Relaxed structures: Mn3AlC

A uniaxial stress strained Mn3AlC along [110]. Positive strain is tensile. The atoms and the rest of the lattice relaxed, so that the only stress is the imposed one.

Mn3AlC (Pm-3m), -0.8% uniaxial strain along [110], spin-polarized, relaxed in PBE (VASP):
{"group": "Cmmm", "cell": {"a": 5.331, "b": 5.392, "c": 3.804}, "sites": [["Al", "2c", 0, 0.5, 0.5], ["C", "2a", 0, 0, 0], ["Mn", "2d", 0, 0, 0.5], ["Mn", "4e", 0.25, 0.25, 0]]}

Mn3AlC (Pm-3m), -1.6% uniaxial strain along [110], spin-polarized, relaxed in PBE (VASP):
{"group": "Cmmm", "cell": {"a": 5.288, "b": 5.411, "c": 3.807}, "sites": [["Al", "2c", 0, 0.5, 0.5], ["C", "2a", 0, 0, 0], ["Mn", "2d", 0, 0, 0.5], ["Mn", "4e", 0.25, 0.25, 0]]}

Mn3AlC (Pm-3m), -2.4% uniaxial strain along [110], spin-polarized, relaxed in PBE (VASP):
{"group": "Cmmm", "cell": {"a": 5.245, "b": 5.43, "c": 3.811}, "sites": [["Al", "2c", 0, 0.5, 0.5], ["C", "2a", 0, 0, 0], ["Mn", "2d", 0, 0, 0.5], ["Mn", "4e", 0.25, 0.25, 0]]}

Mn3AlC (Pm-3m), -2.4% uniaxial strain along [110], other dimensions held, spin-polarized, relaxed in PBE (VASP):
{"group": "Cmmm", "cell": {"a": 5.245, "b": 5.374, "c": 3.8}, "sites": [["Al", "2c", 0, 0.5, 0.5], ["C", "2a", 0, 0, 0], ["Mn", "2d", 0, 0, 0.5], ["Mn", "4e", 0.25, 0.25, 0]]}
